Crystal record: Pb2TiSnO6 (P4/mmm)

Pb2TiSnO6 was derived from Ba2TiSnO6 (P4/mmm; itself made from BaTiO3 by substitution) by replacing Ba by Pb.

PBE: plane-wave DFT (our DFT code), gave the structure
HSE06: hybrid DFT (our DFT code), at the PBE geometry
MACE-MPA-0: machine-learned potential, relaxed for itself

Computing times, on virtual CPUs of a shared Intel Xeon (Granite Rapids) server
Method | k-points | One run
PBE (our DFT code) | 6×6×3 | 8.5 s on 1 CPU
LAK (VASP) | 6×6×3 | not given
HSE06 (our DFT code) | 4×4×2 | 2.7 min on 1 CPU
MACE-MPA-0 | n/a | under 1 s on 1 CPU
One run is the wall time to compute the 10-atom cell from scratch, at fixed geometry with those k-points, plus any analysis of its bands, orbitals and charges, which differs between methods.

A machine-learned potential finds that this structure, once disturbed, distorts and gains at least 36 meV per atom. Spin-orbit coupling is left out of the properties listed below, though the crystal holds Pb.

Property | Method and value
Band gap (eV) | PBE gives 1.88, HSE06 gives 3.08
Formation energy (eV/atom) | PBE gives −1.791, MACE-MPA-0 gives −1.971
Volume per atom (Å³) | PBE gives 13.26, MACE-MPA-0 gives 13.24
Highest TO phonon at Γ (cm⁻¹) | PBE gives 697, MACE-MPA-0 gives 704

In PBE the valence edge is mainly O p; the conduction edge is mainly Ti d.

A sample of this composition has been made, with a cell that fits P4mm (Jaffe et al., 1955).

At 0 K, PBE finds it unstable, with imaginary vibration at the zone centre (down to 213i cm⁻¹).

The crystal is tetragonal (P4/mmm). Its primitive cell in extended XYZ format, in Å:
10
Lattice="0 0 4.058 -4.058 0 0 0 -8.0548 0" pbc="T T T"
O 0 0 2.029
O 0 -5.963 0
O -2.029 0 0
O 0 -4.027 2.029
O 0 -2.092 0
O -2.029 -4.027 0
Ti 0 -4.027 0
Sn 0 0 0
Pb -2.029 -5.956 2.029
Pb -2.029 -2.098 2.029

Ti has 6 O at 1.94 to 2.03 Å; Sn has 6 O at 2.03 to 2.09 Å.